Relaxed structures: MgY2ScN

In MgY2ScN, every N atom was replaced by O, P or As. Each began in the structure of MgY2ScN, and the atoms and the lattice relaxed within its symmetry.

MgY2ScN (P4/mmm), relaxed in LDA (VASP):
{"group": "P4/mmm", "cell": {"a": 4.842, "c": 4.325}, "sites": [["Mg", "1c", 0.5, 0.5, 0], ["N", "1b", 0, 0, 0.5], ["Sc", "1a", 0, 0, 0], ["Y", "2e", 0, 0.5, 0.5]]}

MgY2ScN (P4/mmm), relaxed in SCAN+rVV10 (VASP):
{"group": "P4/mmm", "cell": {"a": 4.938, "c": 4.392}, "sites": [["Mg", "1c", 0.5, 0.5, 0], ["N", "1b", 0, 0, 0.5], ["Sc", "1a", 0, 0, 0], ["Y", "2e", 0, 0.5, 0.5]]}

MgY2ScN (P4/mmm), relaxed in HSE06 (our DFT code):
{"group": "P4/mmm", "cell": {"a": 4.966, "c": 4.364}, "sites": [["Mg", "1c", 0.5, 0.5, 0], ["N", "1b", 0, 0, 0.5], ["Sc", "1a", 0, 0, 0], ["Y", "2e", 0, 0.5, 0.5]]}

MgY2ScN (P4/mmm), relaxed in HISS (our DFT code):
{"group": "P4/mmm", "cell": {"a": 4.98, "c": 4.342}, "sites": [["Mg", "1c", 0.5, 0.5, 0], ["N", "1b", 0, 0, 0.5], ["Sc", "1a", 0, 0, 0], ["Y", "2e", 0, 0.5, 0.5]]}

MgY2ScN (P4/mmm), relaxed in BLYP (SIESTA):
{"group": "P4/mmm", "cell": {"a": 5.009, "c": 4.431}, "sites": [["Mg", "1c", 0.5, 0.5, 0], ["N", "1b", 0, 0, 0.5], ["Sc", "1a", 0, 0, 0], ["Y", "2e", 0, 0.5, 0.5]]}

MgY2ScO (P4/mmm), relaxed in PBEsol (our DFT code):
{"group": "P4/mmm", "cell": {"a": 4.835, "c": 4.358}, "sites": [["Mg", "1c", 0.5, 0.5, 0], ["O", "1b", 0, 0, 0.5], ["Sc", "1a", 0, 0, 0], ["Y", "2e", 0, 0.5, 0.5]]}

MgY2ScO (P4/mmm), relaxed in SCAN+rVV10 (VASP):
{"group": "P4/mmm", "cell": {"a": 4.869, "c": 4.393}, "sites": [["Mg", "1c", 0.5, 0.5, 0], ["O", "1b", 0, 0, 0.5], ["Sc", "1a", 0, 0, 0], ["Y", "2e", 0, 0.5, 0.5]]}

MgY2ScO (P4/mmm), relaxed in HSE06 (our DFT code):
{"group": "P4/mmm", "cell": {"a": 4.885, "c": 4.409}, "sites": [["Mg", "1c", 0.5, 0.5, 0], ["O", "1b", 0, 0, 0.5], ["Sc", "1a", 0, 0, 0], ["Y", "2e", 0, 0.5, 0.5]]}

MgY2ScO (P4/mmm), relaxed in HISS (our DFT code) (doubtful: it relaxed to a cell whose proportions differ from the given one's by over 8%):
{"group": "P4/mmm", "cell": {"a": 5.119, "c": 4.138}, "sites": [["Mg", "1c", 0.5, 0.5, 0], ["O", "1b", 0, 0, 0.5], ["Sc", "1a", 0, 0, 0], ["Y", "2e", 0, 0.5, 0.5]]}

MgY2ScP (P4/mmm), unstable to distortion according to a learned potential, relaxed in PBEsol (our DFT code):
{"group": "P4/mmm", "cell": {"a": 5.285, "c": 4.897}, "sites": [["Mg", "1c", 0.5, 0.5, 0], ["P", "1b", 0, 0, 0.5], ["Sc", "1a", 0, 0, 0], ["Y", "2e", 0, 0.5, 0.5]]}

MgY2ScP (P4/mmm), unstable to distortion according to a learned potential, relaxed in SCAN+rVV10 (VASP):
{"group": "P4/mmm", "cell": {"a": 5.331, "c": 4.924}, "sites": [["Mg", "1c", 0.5, 0.5, 0], ["P", "1b", 0, 0, 0.5], ["Sc", "1a", 0, 0, 0], ["Y", "2e", 0, 0.5, 0.5]]}

MgY2ScP (P4/mmm), unstable to distortion according to a learned potential, relaxed in HSE06 (our DFT code):
{"group": "P4/mmm", "cell": {"a": 5.339, "c": 4.931}, "sites": [["Mg", "1c", 0.5, 0.5, 0], ["P", "1b", 0, 0, 0.5], ["Sc", "1a", 0, 0, 0], ["Y", "2e", 0, 0.5, 0.5]]}

MgY2ScP (P4/mmm), unstable to distortion according to a learned potential, relaxed in HISS (our DFT code):
{"group": "P4/mmm", "cell": {"a": 5.343, "c": 4.929}, "sites": [["Mg", "1c", 0.5, 0.5, 0], ["P", "1b", 0, 0, 0.5], ["Sc", "1a", 0, 0, 0], ["Y", "2e", 0, 0.5, 0.5]]}

MgY2ScAs (P4/mmm), unstable to distortion according to a learned potential, relaxed in PBEsol (our DFT code):
{"group": "P4/mmm", "cell": {"a": 5.389, "c": 5.006}, "sites": [["As", "1b", 0, 0, 0.5], ["Mg", "1c", 0.5, 0.5, 0], ["Sc", "1a", 0, 0, 0], ["Y", "2e", 0, 0.5, 0.5]]}

MgY2ScAs (P4/mmm), unstable to distortion according to a learned potential, relaxed in LDA (VASP):
{"group": "P4/mmm", "cell": {"a": 5.346, "c": 4.959}, "sites": [["As", "1b", 0, 0, 0.5], ["Mg", "1c", 0.5, 0.5, 0], ["Sc", "1a", 0, 0, 0], ["Y", "2e", 0, 0.5, 0.5]]}

MgY2ScAs (P4/mmm), unstable to distortion according to a learned potential, relaxed in SCAN+rVV10 (VASP):
{"group": "P4/mmm", "cell": {"a": 5.427, "c": 5.031}, "sites": [["As", "1b", 0, 0, 0.5], ["Mg", "1c", 0.5, 0.5, 0], ["Sc", "1a", 0, 0, 0], ["Y", "2e", 0, 0.5, 0.5]]}

MgY2ScAs (P4/mmm), unstable to distortion according to a learned potential, relaxed in HSE06 (our DFT code):
{"group": "P4/mmm", "cell": {"a": 5.442, "c": 5.043}, "sites": [["As", "1b", 0, 0, 0.5], ["Mg", "1c", 0.5, 0.5, 0], ["Sc", "1a", 0, 0, 0], ["Y", "2e", 0, 0.5, 0.5]]}

MgY2ScAs (P4/mmm), unstable to distortion according to a learned potential, relaxed in HISS (our DFT code):
{"group": "P4/mmm", "cell": {"a": 5.443, "c": 5.039}, "sites": [["As", "1b", 0, 0, 0.5], ["Mg", "1c", 0.5, 0.5, 0], ["Sc", "1a", 0, 0, 0], ["Y", "2e", 0, 0.5, 0.5]]}

MgY2ScAs (P4/mmm), unstable to distortion according to a learned potential, relaxed in BLYP (SIESTA):
{"group": "P4/mmm", "cell": {"a": 5.509, "c": 5.108}, "sites": [["As", "1b", 0, 0, 0.5], ["Mg", "1c", 0.5, 0.5, 0], ["Sc", "1a", 0, 0, 0], ["Y", "2e", 0, 0.5, 0.5]]}
